Relaxed structures: TiCuZnAl

In TiCuZnAl, every Al atom was replaced by Ge, Cd, In or Sn. Each began in the structure of TiCuZnAl, and the atoms and the lattice relaxed within its symmetry.

TiCuZnAl (Pmmm), relaxed in optB88-vdW (VASP):
{"group": "Pmmm", "cell": {"a": 3.774, "b": 3.916, "c": 3.942}, "sites": [["Al", "1f", 0.5, 0.5, 0], ["Cu", "1g", 0, 0.5, 0.5], ["Ti", "1a", 0, 0, 0], ["Zn", "1d", 0.5, 0, 0.5]]}

TiCuZnAl (Pmmm), relaxed in vdW-DF-C09 (SIESTA):
{"group": "Pmmm", "cell": {"a": 3.786, "b": 3.851, "c": 3.852}, "sites": [["Al", "1f", 0.5, 0.5, 0], ["Cu", "1g", 0, 0.5, 0.5], ["Ti", "1a", 0, 0, 0], ["Zn", "1d", 0.5, 0, 0.5]]}

TiCuZnGe (Pmmm), relaxed in PBEsol (our DFT code):
{"group": "Pmmm", "cell": {"a": 3.696, "b": 3.731, "c": 4.012}, "sites": [["Cu", "1g", 0, 0.5, 0.5], ["Ge", "1f", 0.5, 0.5, 0], ["Ti", "1a", 0, 0, 0], ["Zn", "1d", 0.5, 0, 0.5]]}

TiCuZnGe (Pmmm), relaxed in optB88-vdW (VASP):
{"group": "Pmmm", "cell": {"a": 3.739, "b": 3.768, "c": 4.115}, "sites": [["Cu", "1g", 0, 0.5, 0.5], ["Ge", "1f", 0.5, 0.5, 0], ["Ti", "1a", 0, 0, 0], ["Zn", "1d", 0.5, 0, 0.5]]}

TiCuZnGe (Pmmm), relaxed in HSE06 (our DFT code):
{"group": "Pmmm", "cell": {"a": 3.707, "b": 3.745, "c": 4.119}, "sites": [["Cu", "1g", 0, 0.5, 0.5], ["Ge", "1f", 0.5, 0.5, 0], ["Ti", "1a", 0, 0, 0], ["Zn", "1d", 0.5, 0, 0.5]]}

TiCuZnCd (Pmmm), unstable to distortion according to a learned potential, relaxed in PBEsol (our DFT code):
{"group": "Pmmm", "cell": {"a": 3.411, "b": 4.236, "c": 4.246}, "sites": [["Cd", "1g", 0, 0.5, 0.5], ["Cu", "1f", 0.5, 0.5, 0], ["Ti", "1a", 0, 0, 0], ["Zn", "1d", 0.5, 0, 0.5]]}

TiCuZnCd (Pmmm), unstable to distortion according to a learned potential, relaxed in optB88-vdW (VASP):
{"group": "Pmmm", "cell": {"a": 3.472, "b": 4.303, "c": 4.311}, "sites": [["Cd", "1g", 0, 0.5, 0.5], ["Cu", "1d", 0.5, 0, 0.5], ["Ti", "1a", 0, 0, 0], ["Zn", "1f", 0.5, 0.5, 0]]}

TiCuZnCd (Pmmm), unstable to distortion according to a learned potential, relaxed in HSE06 (our DFT code):
{"group": "Pmmm", "cell": {"a": 3.291, "b": 4.381, "c": 4.437}, "sites": [["Cd", "1g", 0, 0.5, 0.5], ["Cu", "1d", 0.5, 0, 0.5], ["Ti", "1a", 0, 0, 0], ["Zn", "1f", 0.5, 0.5, 0]]}

TiCuZnIn (Pmmm), relaxed in PBEsol (our DFT code):
{"group": "Pmmm", "cell": {"a": 3.868, "b": 3.976, "c": 4.053}, "sites": [["Cu", "1d", 0.5, 0, 0.5], ["In", "1g", 0, 0.5, 0.5], ["Ti", "1a", 0, 0, 0], ["Zn", "1f", 0.5, 0.5, 0]]}

TiCuZnIn (Pmmm), relaxed in optB88-vdW (VASP):
{"group": "Pmmm", "cell": {"a": 3.929, "b": 4.041, "c": 4.112}, "sites": [["Cu", "1g", 0, 0.5, 0.5], ["In", "1d", 0.5, 0, 0.5], ["Ti", "1a", 0, 0, 0], ["Zn", "1f", 0.5, 0.5, 0]]}

TiCuZnIn (Pmmm), relaxed in HSE06 (our DFT code) (doubtful: it relaxed to a cell whose proportions differ from the given one's by over 8%):
{"group": "Pmmm", "cell": {"a": 3.843, "b": 4.107, "c": 4.119}, "sites": [["Cu", "1g", 0, 0.5, 0.5], ["In", "1d", 0.5, 0, 0.5], ["Ti", "1a", 0, 0, 0], ["Zn", "1f", 0.5, 0.5, 0]]}

TiCuZnSn (Pmmm), relaxed in PBEsol (our DFT code):
{"group": "Pmmm", "cell": {"a": 3.876, "b": 3.987, "c": 4.03}, "sites": [["Cu", "1g", 0, 0.5, 0.5], ["Sn", "1f", 0.5, 0.5, 0], ["Ti", "1a", 0, 0, 0], ["Zn", "1d", 0.5, 0, 0.5]]}

TiCuZnSn (Pmmm), relaxed in optB88-vdW (VASP):
{"group": "Pmmm", "cell": {"a": 3.921, "b": 4.037, "c": 4.116}, "sites": [["Cu", "1g", 0, 0.5, 0.5], ["Sn", "1f", 0.5, 0.5, 0], ["Ti", "1a", 0, 0, 0], ["Zn", "1d", 0.5, 0, 0.5]]}

TiCuZnSn (Pmmm), relaxed in HSE06 (our DFT code):
{"group": "Pmmm", "cell": {"a": 3.882, "b": 4.005, "c": 4.147}, "sites": [["Cu", "1g", 0, 0.5, 0.5], ["Sn", "1f", 0.5, 0.5, 0], ["Ti", "1a", 0, 0, 0], ["Zn", "1d", 0.5, 0, 0.5]]}

TiCuZnSn (Pmmm), relaxed in vdW-DF-C09 (SIESTA):
{"group": "Pmmm", "cell": {"a": 3.89, "b": 3.983, "c": 4.046}, "sites": [["Cu", "1g", 0, 0.5, 0.5], ["Sn", "1f", 0.5, 0.5, 0], ["Ti", "1a", 0, 0, 0], ["Zn", "1d", 0.5, 0, 0.5]]}

TiCuZnCd (Pmmm), held on the lattice of TiCuZnAl, relaxed in r2SCAN (our DFT code):
{"group": "Pmmm", "cell": {"a": 3.776, "b": 3.875, "c": 3.89}, "sites": [["Cd", "1f", 0.5, 0.5, 0], ["Cu", "1g", 0, 0.5, 0.5], ["Ti", "1a", 0, 0, 0], ["Zn", "1d", 0.5, 0, 0.5]]}

TiCuZnCd (Pmmm), held on the lattice of TiCuZnAl, relaxed in PBEsol (our DFT code):
{"group": "Pmmm", "cell": {"a": 3.755, "b": 3.863, "c": 3.866}, "sites": [["Cd", "1f", 0.5, 0.5, 0], ["Cu", "1g", 0, 0.5, 0.5], ["Ti", "1a", 0, 0, 0], ["Zn", "1d", 0.5, 0, 0.5]]}

TiCuZnCd (Pmmm), held on the lattice of TiCuZnAl, relaxed in optB88-vdW (VASP):
{"group": "Pmmm", "cell": {"a": 3.774, "b": 3.916, "c": 3.942}, "sites": [["Cd", "1f", 0.5, 0.5, 0], ["Cu", "1g", 0, 0.5, 0.5], ["Ti", "1a", 0, 0, 0], ["Zn", "1d", 0.5, 0, 0.5]]}

TiCuZnCd (Pmmm), held on the lattice of TiCuZnAl, relaxed in HSE06 (our DFT code) (doubtful: it relaxed to a cell whose proportions differ from the given one's by over 8%):
{"group": "Pmmm", "cell": {"a": 3.601, "b": 4.001, "c": 4.036}, "sites": [["Cd", "1f", 0.5, 0.5, 0], ["Cu", "1g", 0, 0.5, 0.5], ["Ti", "1a", 0, 0, 0], ["Zn", "1d", 0.5, 0, 0.5]]}
